Relaxed structures: Ru3Co2Al5

A uniaxial stress strained Ru3Co2Al5 along [100]. Positive strain is tensile. Indices refer to the conventional cell of the ordered crystal (P2/m). On the cubic axes of the simpler crystal in which Co and Ru aren't told apart, [100] is of the type <210>. The atoms and the rest of the lattice relaxed, so that the only stress is the imposed one.

Ru3Co2Al5 (P2/m), +0.5% uniaxial strain along [100], relaxed in PBE (VASP):
{"group": "P2/m", "cell": {"a": 6.58, "b": 2.959, "c": 6.613, "beta": 90.02}, "sites": [["Al", "1c", 0, 0, 0.5], ["Al", "2m", 0.2007, 0, 0.1048], ["Al", "2m", 0.4043, 0, 0.6931], ["Co", "2n", 0.3035, 0.5, 0.4022], ["Ru", "1e", 0.5, 0.5, 0], ["Ru", "2n", 0.1003, 0.5, 0.7941]]}

Ru3Co2Al5 (P2/m), +1% uniaxial strain along [100], relaxed in PBE (VASP):
{"group": "P2/m", "cell": {"a": 6.573, "b": 2.954, "c": 6.646, "beta": 90.09}, "sites": [["Al", "1c", 0, 0, 0.5], ["Al", "2m", 0.2005, 0, 0.1048], ["Al", "2m", 0.4045, 0, 0.693], ["Co", "2n", 0.3034, 0.5, 0.4022], ["Ru", "1e", 0.5, 0.5, 0], ["Ru", "2n", 0.1004, 0.5, 0.7941]]}

Ru3Co2Al5 (P2/m), +1.5% uniaxial strain along [100], relaxed in PBE (VASP):
{"group": "P2/m", "cell": {"a": 6.566, "b": 2.949, "c": 6.679, "beta": 90.16}, "sites": [["Al", "1c", 0, 0, 0.5], ["Al", "2m", 0.2004, 0, 0.1048], ["Al", "2m", 0.4048, 0, 0.6929], ["Co", "2n", 0.3033, 0.5, 0.4023], ["Ru", "1e", 0.5, 0.5, 0], ["Ru", "2n", 0.1005, 0.5, 0.7941]]}

Ru3Co2Al5 (P2/m), +1.5% uniaxial strain along [100], other dimensions held, relaxed in PBE (VASP):
{"group": "P2/m", "cell": {"a": 6.587, "b": 2.964, "c": 6.679, "beta": 90.05}, "sites": [["Al", "1c", 0, 0, 0.5], ["Al", "2m", 0.2004, 0, 0.8956], ["Al", "2m", 0.4045, 0, 0.3066], ["Co", "2n", 0.3034, 0.5, 0.5977], ["Ru", "1e", 0.5, 0.5, 0], ["Ru", "2n", 0.1002, 0.5, 0.2062]]}
